Orthorhombic Zn2CrGe2 from first principles

This crystal was built from Hg2CrGe2 (Imm2; itself made from CrB4 by substitution) by replacing Hg by Zn.

Structure relaxed by PBEsol in the program GPAW. Relaxed separately: the machine-learned potential PET-OMat-S.

Computing times, on virtual CPUs of a shared server
Method | k-points | One run
PBEsol (GPAW) | 10×10×10 | 12 min on 8 CPUs
PET-OMat-S | n/a | under 1 s on 1 CPU
One run is the wall time to compute the 5-atom cell from scratch, at fixed geometry with those k-points, plus any analysis of its bands, orbitals and charges, which differs between methods.

A machine-learned potential finds that this structure, once disturbed, distorts and gains at least 31 meV per atom. The density of states is a broadened average over interpolated bands, and can be 20% or more from the value at the Fermi level itself. The spins were started parallel, and another order may lie lower.

The crystal is orthorhombic (Imm2). Its primitive cell in fractional coordinates:
a, b, c = 4.958, 4.958, 4.958 Å; α, β, γ = 131.52°, 112.11°, 87.74°
Cr 0.9973 0.9973 0
Ge 0.5726 0.3356 0.237
Ge 0.0987 0.3356 0.763
Zn 0.906 0.6657 0.2402
Zn 0.4255 0.6657 0.7598

At 0 K, PET-OMat-S finds a vibration that is very soft or unstable. In PBEsol it is unstable against its elements.

Formation energy (eV/atom): PBEsol gives 0.225, PET-OMat-S gives 0.209
Spin moment per atom (μB): PBEsol gives 0.36
Volume per atom (Å³): PBEsol gives 16.11, PET-OMat-S gives 18.03
Density of states at E_F (states/eV per atom): PBEsol gives 0.35

It has no band gap in PBEsol, and the states at the Fermi level are mainly Cr d. Local-orbital BLYP in the program SIESTA disagrees on the spin moment per atom, giving 0.72 μB.